Relaxed structures: Ga3AlO6

One point defect at a time was put into Ga3AlO6: O vacancy (site 3 of 6); Al vacancy; Ga vacancy (site 2 of 3). The perfect cell has 40 atoms. Its lattice was held, and the atoms relaxed.

A neutral O vacancy (site 3 of 6) in Ga3AlO6 (Cm), 40-atom cell, relaxed in PBE:
39
Lattice="-4.753 1.5187 -5.6513 6.1519 4.556 -0.0132 1.3989 -6.0746 -5.6645" pbc="T T T"
Ga 1.469 -0.006 -10.104
O 2.474 -1.549 -9.823
O 2.478 1.535 -9.83
Al -1.814 -2.902 -9.644
O -0.054 -3.058 -8.897
O 0.017 0.002 -8.892
O -2.004 -1.509 -8.211
Ga -0.245 -4.559 -7.4
Ga -0.096 -1.482 -7.432
Ga -0.09 1.505 -7.43
O 1.816 -1.451 -7.141
O -4.343 -0.015 -7.079
O 1.826 1.458 -7.124
Ga 2.764 -3.004 -6.881
Ga 3.114 -0.002 -6.94
Ga 2.815 2.988 -6.871
O -0.457 -2.993 -6.247
O 5.705 -1.558 -6.238
O -0.549 0.011 -6.248
O -0.5 3.024 -6.247
O 3.227 -2.978 -5.07
O 3.243 2.972 -5.053
O 3.213 0.003 -4.997
O -3.004 1.519 -4.903
Ga 0.027 -3.023 -4.458
Ga 0.017 0.009 -4.479
Ga 0.007 3.023 -4.463
O 1.04 -1.501 -4.159
O 1.037 1.518 -4.163
Al 2.939 4.421 -3.991
Al 2.92 -1.473 -3.911
Al 2.915 1.472 -3.898
O -1.455 0.019 -3.226
O 4.769 1.52 -3.218
O 2.733 0.008 -2.49
O 2.734 3.025 -2.544
Ga 4.625 3.02 -1.777
O 0.355 1.52 -1.44
Ga 1.401 0.011 -1.129

A neutral Al vacancy in Ga3AlO6 (Cm), 40-atom cell, spin-polarized, relaxed in PBE:
39
Lattice="-4.753 1.5187 -5.6513 6.1519 4.556 -0.0132 1.3989 -6.0746 -5.6645" pbc="T T T"
Ga 1.361 0.005 -10.196
O 2.444 1.49 -9.897
Al -1.852 -2.989 -9.498
O 0.032 -2.966 -8.876
O -0.002 0.006 -8.895
O -2.039 -1.46 -8.18
O 4.147 0.287 -8.119
Ga -0.189 -4.599 -7.538
Ga -0.102 -1.507 -7.477
Ga -0.125 1.499 -7.453
O 1.872 -1.503 -7.279
O 1.722 -4.531 -7.106
O 1.779 1.533 -7.131
O 1.769 4.546 -6.864
Ga 2.824 -3.052 -6.819
Ga 2.85 0.031 -6.822
Ga 2.844 3.019 -6.804
O -0.459 -3.004 -6.257
O 5.524 -1.516 -6.3
O -0.457 -0.02 -6.28
O -0.514 3.01 -6.251
O -2.652 1.852 -5.133
O 3.516 2.701 -5.112
O 3.165 -2.989 -4.998
O 3.178 -0.047 -4.997
Ga 0.018 -3.052 -4.463
Ga -0.023 -0.003 -4.479
Ga 0.02 3.036 -4.466
O 1.044 4.579 -4.298
O 1.05 1.52 -4.227
O 1.011 -1.526 -4.139
Al 2.879 -1.52 -3.868
Al 2.898 1.462 -3.836
O 4.792 1.453 -3.196
O -1.221 -0.027 -3.086
O 2.699 -0.061 -2.525
O 2.719 2.746 -2.451
Ga 4.534 3.071 -1.871
Ga 1.386 0.044 -1.174

A neutral Ga vacancy (site 2 of 3) in Ga3AlO6 (Cm), 40-atom cell, spin-polarized, relaxed in PBE:
39
Lattice="-4.753 1.5187 -5.6513 6.1519 4.556 -0.0132 1.3989 -6.0746 -5.6645" pbc="T T T"
Ga 1.441 -0.004 -10.091
O 2.443 -1.53 -9.743
O 2.426 1.533 -9.733
Al -1.817 -3.072 -9.51
O 0.03 -2.995 -8.922
O -0.029 0.026 -8.925
O 4.252 -0.008 -8.308
O -2.01 -1.525 -8.169
Ga -0.109 -1.515 -7.472
Ga -0.144 1.514 -7.458
Ga -0.196 -4.556 -7.405
O 1.796 -1.45 -7.185
O 1.777 1.473 -7.199
O -4.326 -0.047 -7.136
Ga 2.806 -2.963 -6.82
Ga 2.838 2.947 -6.808
O -0.471 -3.012 -6.258
O -0.517 -0.005 -6.289
O -0.461 3.043 -6.271
O 5.745 -1.539 -6.241
O 3.177 -3.054 -5.006
O -2.952 1.52 -5.034
O 3.184 3.043 -4.992
O 3.268 0.001 -4.915
Ga 0.02 -3.026 -4.482
Ga 0.026 -0.005 -4.524
Ga 0.031 3.034 -4.49
O 1.069 1.505 -4.253
O 1.073 -1.51 -4.248
Al 2.899 -1.553 -3.874
Al 2.9 1.547 -3.851
Al 2.945 4.585 -3.853
O 4.746 1.509 -3.27
O -1.347 -0.06 -3.246
O 2.714 0.021 -2.488
O 2.747 3.035 -2.499
Ga 4.66 3.042 -1.796
O 0.372 1.558 -1.483
Ga 1.365 0.012 -1.175
